Relaxed structures: Fe

Films of Fe with (111) faces were cut to different thicknesses. Each has the bulk's composition, and bare surfaces. The in-plane lattice was held at the bulk's, and all atoms relaxed.

The (111) surface of Fe (Im-3m), 5.6 Å film, spin-polarized, relaxed in PBEsol (VASP) (doubtful):
7
Lattice="3.9424 0 0 -1.9712 3.4142 0 0 0 17.8286" pbc="T T F"
Fe 1.971 1.138 6.6
Fe 0 2.276 7.377
Fe 0 0 8.034
Fe 1.971 1.138 8.914
Fe 0 2.276 9.795
Fe 0 0 10.451
Fe 1.971 1.138 11.228

The (111) surface of Fe (Im-3m), 7.2 Å film, spin-polarized, relaxed in PBEsol (VASP) (doubtful):
9
Lattice="3.9424 0 0 -1.9712 3.4142 0 0 0 19.4381" pbc="T T F"
Fe 1.971 1.138 6.618
Fe 0 2.276 7.365
Fe 0 0 8.018
Fe 1.971 1.138 8.925
Fe 0 2.276 9.719
Fe 0 0 10.513
Fe 1.971 1.138 11.42
Fe 0 2.276 12.073
Fe 0 0 12.82

The (111) surface of Fe (Im-3m), 8.9 Å film, spin-polarized, relaxed in PBEsol (VASP) (doubtful):
11
Lattice="3.9424 0 0 -1.9712 3.4142 0 0 0 21.0476" pbc="T T F"
Fe 1.971 1.138 6.618
Fe 0 2.276 7.37
Fe 0 0 8.035
Fe 1.971 1.138 8.917
Fe 0 2.276 9.723
Fe 0 0 10.524
Fe 1.971 1.138 11.324
Fe 0 2.276 12.131
Fe 0 0 13.012
Fe 1.971 1.138 13.678
Fe 0 2.276 14.43
